Relaxed structures: Al2AsSb

In Al2AsSb, one Al atom in 12 (site 2 of 2) was replaced by Si, Ga or Sn. All runs used one cell of 24 atoms, in which the atoms and the lattice relaxed.

Al2AsSb (P2), relaxed in PBEsol (VASP):
{"group": "P2", "cell": {"a": 5.935, "b": 5.93, "c": 9.327, "beta": 108.55}, "sites": [["Al", "1b", 0, 0.282, 0.5], ["Al", "1d", 0.5, 0.718, 0.5], ["Al", "2e", 0.1875, 0.7563, 0.8331], ["Al", "2e", 0.3544, 0.2437, 0.1669], ["As", "1c", 0.5, 0, 0], ["As", "2e", 0.3357, 0.5, 0.6714], ["Sb", "1a", 0, 0.5, 0], ["Sb", "2e", 0.1694, 0, 0.3389]]}

Al2AsSb (started in P2), relaxed in LDA (CP2K):
{"group": "C222", "cell": {"a": 5.874, "b": 17.529, "c": 5.87}, "sites": [["Al", "4k", 0.25, 0.25, 0.2802], ["Al", "8l", 0.23, 0.4166, 0.756], ["As", "2b", 0, 0.5, 0], ["As", "4h", 0, 0.3355, 0.5], ["Sb", "2d", 0, 0, 0.5], ["Sb", "4g", 0, 0.1692, 0]]}

Si substituting for Al (site 2 of 2) in Al2AsSb (P2), 1 in 12, relaxed in PBEsol (VASP):
24
Lattice="5.9602 0.0073 5.944 -5.9602 -0.0073 5.944 2.9691 -8.7416 0" pbc="T T T"
Al 1.358 -7.272 1.458
Al 1.611 -1.469 1.458
As -0.006 -5.841 2.986
As 2.976 -2.9 2.986
Sb 0 0 2.973
Si 1.485 -4.371 4.272
Al -1.368 -7.303 4.496
Al 4.574 -7.264 4.48
Al -1.605 -1.477 4.48
Al 4.337 -1.438 4.496
As 5.936 -8.712 5.947
Sb -2.986 -5.792 5.941
Sb 2.967 -5.741 5.945
Sb 0.002 -3 5.945
Sb 5.955 -2.95 5.941
As -2.967 -0.029 5.947
Al 1.342 -7.278 7.379
Al 1.627 -1.464 7.379
Al -1.495 -4.405 7.631
Al 4.464 -4.336 7.631
As 0.001 -5.878 8.921
As 2.968 -2.863 8.921
Sb 0 0 8.888
Al 1.485 -4.371 10.21

Si substituting for Al (site 2 of 2) in Al2AsSb (P2), 1 in 12, relaxed in LDA (CP2K):
24
Lattice="5.8994 0.0082 5.8837 -5.8994 -0.0082 5.8837 2.9375 -8.6638 0" pbc="T T T"
Al 1.35 -7.209 1.445
Al 1.588 -1.455 1.445
Sb 0 0 2.945
As -0.013 -5.792 2.952
As 2.95 -2.872 2.952
Si 1.469 -4.332 4.234
Al 4.522 -7.199 4.433
Al -1.584 -1.465 4.433
Al -1.361 -7.24 4.451
Al 4.298 -1.423 4.451
As 5.874 -8.634 5.888
Sb -2.956 -5.745 5.882
Sb 2.937 -5.696 5.886
Sb 0 -2.968 5.886
Sb 5.894 -2.919 5.882
As -2.937 -0.03 5.888
Al 1.333 -7.213 7.305
Al 1.605 -1.451 7.305
Al -1.48 -4.366 7.543
Al 4.418 -4.297 7.543
As 0 -5.822 8.831
As 2.937 -2.841 8.831
Sb 0 0 8.798
Al 1.469 -4.332 10.118

Ga substituting for Al (site 2 of 2) in Al2AsSb (P2), 1 in 12, relaxed in PBEsol (VASP):
24
Lattice="5.9334 0.0005 5.9273 -5.9334 -0.0005 5.9273 2.9659 -8.8379 0" pbc="T T T"
Al 1.36 -7.356 1.448
Al 1.606 -1.482 1.448
As 0.001 -5.927 2.968
As 2.965 -2.911 2.968
Sb 0 0 2.962
Ga 1.483 -4.419 4.275
Al -1.357 -7.364 4.482
Al 4.572 -7.362 4.48
Al -1.606 -1.476 4.48
Al 4.323 -1.474 4.482
As 5.935 -8.831 5.928
Sb -2.966 -5.843 5.925
Sb 2.961 -5.844 5.926
Sb 0.005 -2.993 5.926
Sb 5.932 -2.995 5.925
As -2.969 -0.007 5.928
Al 1.352 -7.365 7.368
Al 1.614 -1.473 7.368
Al -1.483 -4.42 7.598
Al 4.449 -4.418 7.598
As -0.001 -5.934 8.89
As 2.967 -2.904 8.89
Sb 0 0 8.885
Al 1.483 -4.419 10.182

Ga substituting for Al (site 2 of 2) in Al2AsSb (P2), 1 in 12, relaxed in LDA (CP2K):
24
Lattice="5.873 0.0005 5.8684 -5.873 -0.0005 5.8684 2.9358 -8.7608 0" pbc="T T T"
Al 1.352 -7.294 1.435
Al 1.584 -1.467 1.435
As -0.001 -5.875 2.936
As 2.937 -2.885 2.936
Sb 0 0 2.933
Ga 1.468 -4.38 4.241
Al -1.35 -7.3 4.436
Al 4.52 -7.298 4.434
Al -1.584 -1.462 4.434
Al 4.285 -1.461 4.436
As 5.874 -8.755 5.868
Sb -2.936 -5.796 5.867
Sb 2.934 -5.8 5.869
Sb 0.002 -2.961 5.869
Sb 5.872 -2.965 5.867
As -2.939 -0.006 5.868
Al 1.345 -7.301 7.297
Al 1.591 -1.46 7.297
Al -1.468 -4.383 7.512
Al 4.404 -4.378 7.512
As -0.001 -5.88 8.802
As 2.936 -2.881 8.802
Sb 0 0 8.797
Al 1.468 -4.38 10.091

Sn substituting for Al (site 2 of 2) in Al2AsSb (P2), 1 in 12, relaxed in PBEsol (VASP):
24
Lattice="5.9928 0.0276 5.9783 -5.9928 -0.0276 5.9783 2.955 -8.8409 0" pbc="T T T"
Al 1.325 -7.414 1.426
Al 1.63 -1.426 1.426
As -0.165 -6.054 2.878
As 3.12 -2.787 2.878
Sb 0 0 2.992
Sn 1.478 -4.42 4.246
Al -1.451 -7.385 4.523
Al 4.597 -7.376 4.51
Al -1.642 -1.465 4.51
Al 4.406 -1.456 4.523
As -0.043 -8.82 5.959
Sb -3.044 -5.871 6.001
Sb 5.999 -2.97 6.001
As 2.998 -0.021 5.959
Sb 3.037 -5.916 6.081
Sb -0.082 -2.925 6.081
Al 1.318 -7.392 7.465
Al 1.637 -1.449 7.465
Al -1.509 -4.479 7.663
Al 4.464 -4.362 7.663
As -0.021 -5.948 8.993
As 2.976 -2.893 8.993
Sb 0 0 8.984
Al 1.478 -4.42 10.281

Sn substituting for Al (site 2 of 2) in Al2AsSb (P2), 1 in 12, relaxed in LDA (CP2K):
24
Lattice="5.9312 0.0275 5.9111 -5.9312 -0.0275 5.9111 2.9245 -8.765 0" pbc="T T T"
Al 1.32 -7.347 1.415
Al 1.605 -1.418 1.415
As -0.163 -5.998 2.851
As 3.087 -2.767 2.851
Sb 0 0 2.96
Sn 1.462 -4.383 4.202
Al -1.44 -7.325 4.473
Al 4.545 -7.311 4.457
Al -1.621 -1.454 4.457
Al 4.364 -1.44 4.473
As -0.043 -8.749 5.896
Sb -3.011 -5.824 5.932
Sb 5.935 -2.941 5.932
As 2.968 -0.016 5.896
Sb 3.001 -5.864 6.007
Sb -0.077 -2.901 6.007
Al 1.31 -7.327 7.381
Al 1.615 -1.438 7.381
Al -1.492 -4.438 7.567
Al 4.416 -4.328 7.567
As -0.021 -5.893 8.891
As 2.946 -2.872 8.891
Sb 0 0 8.882
Al 1.462 -4.383 10.175
